Relaxed structures: Ag3In

In Ag3In, one In atom in 8 was replaced by As, Pd or Pt. All runs used one cell of 32 atoms, in which the atoms and the lattice relaxed.

Ag3In (Pm-3m), relaxed in PBEsol+SOC (our DFT code):
{"group": "Pm-3m", "cell": {"a": 4.136}, "sites": [["Ag", "3c", 0, 0.5, 0.5], ["In", "1a", 0, 0, 0]]}

As substituting for In in Ag3In (Pm-3m), 1 in 8, relaxed in r2SCAN (our DFT code):
{"group": "Pm-3m", "cell": {"a": 8.368}, "sites": [["Ag", "12i", 0, 0.2492, 0.2492], ["Ag", "12j", 0.2495, 0.2495, 0.5], ["As", "1a", 0, 0, 0], ["In", "1b", 0.5, 0.5, 0.5], ["In", "3c", 0, 0.5, 0.5], ["In", "3d", 0, 0, 0.5]]}

As substituting for In in Ag3In (Pm-3m), 1 in 8, relaxed in PBEsol (VASP):
{"group": "Pm-3m", "cell": {"a": 8.27}, "sites": [["Ag", "12i", 0, 0.249, 0.249], ["Ag", "12j", 0.2496, 0.2496, 0.5], ["As", "1a", 0, 0, 0], ["In", "1b", 0.5, 0.5, 0.5], ["In", "3c", 0, 0.5, 0.5], ["In", "3d", 0, 0, 0.5]]}

As substituting for In in Ag3In (Pm-3m), 1 in 8, relaxed in SG4 (VASP):
{"group": "Pm-3m", "cell": {"a": 8.269}, "sites": [["Ag", "12i", 0, 0.2488, 0.2488], ["Ag", "12j", 0.2495, 0.2495, 0.5], ["As", "1a", 0, 0, 0], ["In", "1b", 0.5, 0.5, 0.5], ["In", "3c", 0, 0.5, 0.5], ["In", "3d", 0, 0, 0.5]]}

As substituting for In in Ag3In (Pm-3m), 1 in 8, relaxed in PBEsol+SOC (our DFT code):
{"group": "Pm-3m", "cell": {"a": 8.266}, "sites": [["Ag", "12i", 0, 0.249, 0.249], ["Ag", "12j", 0.2496, 0.2496, 0.5], ["As", "1a", 0, 0, 0], ["In", "1b", 0.5, 0.5, 0.5], ["In", "3c", 0, 0.5, 0.5], ["In", "3d", 0, 0, 0.5]]}

As substituting for In in Ag3In (Pm-3m), 1 in 8, relaxed in HSE06 (our DFT code):
{"group": "Pm-3m", "cell": {"a": 8.42}, "sites": [["Ag", "12i", 0, 0.2487, 0.2487], ["Ag", "12j", 0.2493, 0.2493, 0.5], ["As", "1a", 0, 0, 0], ["In", "1b", 0.5, 0.5, 0.5], ["In", "3c", 0, 0.5, 0.5], ["In", "3d", 0, 0, 0.5]]}

Pd substituting for In in Ag3In (Pm-3m), 1 in 8, relaxed in r2SCAN (our DFT code):
{"group": "Pm-3m", "cell": {"a": 8.338}, "sites": [["Ag", "12i", 0, 0.2467, 0.2467], ["Ag", "12j", 0.2496, 0.2496, 0.5], ["In", "1b", 0.5, 0.5, 0.5], ["In", "3c", 0, 0.5, 0.5], ["In", "3d", 0, 0, 0.5], ["Pd", "1a", 0, 0, 0]]}

Pd substituting for In in Ag3In (Pm-3m), 1 in 8, relaxed in PBEsol (VASP):
{"group": "Pm-3m", "cell": {"a": 8.245}, "sites": [["Ag", "12i", 0, 0.2468, 0.2468], ["Ag", "12j", 0.2495, 0.2495, 0.5], ["In", "1b", 0.5, 0.5, 0.5], ["In", "3c", 0, 0.5, 0.5], ["In", "3d", 0, 0, 0.5], ["Pd", "1a", 0, 0, 0]]}

Pd substituting for In in Ag3In (Pm-3m), 1 in 8, relaxed in SG4 (VASP):
{"group": "Pm-3m", "cell": {"a": 8.245}, "sites": [["Ag", "12i", 0, 0.2469, 0.2469], ["Ag", "12j", 0.2495, 0.2495, 0.5], ["In", "1b", 0.5, 0.5, 0.5], ["In", "3c", 0, 0.5, 0.5], ["In", "3d", 0, 0, 0.5], ["Pd", "1a", 0, 0, 0]]}

Pd substituting for In in Ag3In (Pm-3m), 1 in 8, relaxed in PBEsol+SOC (our DFT code):
{"group": "Pm-3m", "cell": {"a": 8.24}, "sites": [["Ag", "12i", 0, 0.2469, 0.2469], ["Ag", "12j", 0.2495, 0.2495, 0.5], ["In", "1b", 0.5, 0.5, 0.5], ["In", "3c", 0, 0.5, 0.5], ["In", "3d", 0, 0, 0.5], ["Pd", "1a", 0, 0, 0]]}

Pd substituting for In in Ag3In (Pm-3m), 1 in 8, relaxed in HSE06 (our DFT code):
{"group": "Pm-3m", "cell": {"a": 8.39}, "sites": [["Ag", "12i", 0, 0.2469, 0.2469], ["Ag", "12j", 0.2497, 0.2497, 0.5], ["In", "1b", 0.5, 0.5, 0.5], ["In", "3c", 0, 0.5, 0.5], ["In", "3d", 0, 0, 0.5], ["Pd", "1a", 0, 0, 0]]}

Pt substituting for In in Ag3In (Pm-3m), 1 in 8, relaxed in r2SCAN (our DFT code):
{"group": "Pm-3m", "cell": {"a": 8.339}, "sites": [["Ag", "12i", 0, 0.2466, 0.2466], ["Ag", "12j", 0.2496, 0.2496, 0.5], ["In", "1b", 0.5, 0.5, 0.5], ["In", "3c", 0, 0.5, 0.5], ["In", "3d", 0, 0, 0.5], ["Pt", "1a", 0, 0, 0]]}

Pt substituting for In in Ag3In (Pm-3m), 1 in 8, relaxed in PBEsol (VASP):
{"group": "Pm-3m", "cell": {"a": 8.246}, "sites": [["Ag", "12i", 0, 0.2468, 0.2468], ["Ag", "12j", 0.2495, 0.2495, 0.5], ["In", "1b", 0.5, 0.5, 0.5], ["In", "3c", 0, 0.5, 0.5], ["In", "3d", 0, 0, 0.5], ["Pt", "1a", 0, 0, 0]]}

Pt substituting for In in Ag3In (Pm-3m), 1 in 8, relaxed in SG4 (VASP):
{"group": "Pm-3m", "cell": {"a": 8.245}, "sites": [["Ag", "12i", 0, 0.2468, 0.2468], ["Ag", "12j", 0.2495, 0.2495, 0.5], ["In", "1b", 0.5, 0.5, 0.5], ["In", "3c", 0, 0.5, 0.5], ["In", "3d", 0, 0, 0.5], ["Pt", "1a", 0, 0, 0]]}

Pt substituting for In in Ag3In (Pm-3m), 1 in 8, relaxed in PBEsol+SOC (our DFT code):
{"group": "Pm-3m", "cell": {"a": 8.241}, "sites": [["Ag", "12i", 0, 0.2468, 0.2468], ["Ag", "12j", 0.2495, 0.2495, 0.5], ["In", "1b", 0.5, 0.5, 0.5], ["In", "3c", 0, 0.5, 0.5], ["In", "3d", 0, 0, 0.5], ["Pt", "1a", 0, 0, 0]]}

Pt substituting for In in Ag3In (Pm-3m), 1 in 8, relaxed in HSE06 (our DFT code):
{"group": "Pm-3m", "cell": {"a": 8.388}, "sites": [["Ag", "12i", 0, 0.2465, 0.2465], ["Ag", "12j", 0.2496, 0.2496, 0.5], ["In", "1b", 0.5, 0.5, 0.5], ["In", "3c", 0, 0.5, 0.5], ["In", "3d", 0, 0, 0.5], ["Pt", "1a", 0, 0, 0]]}
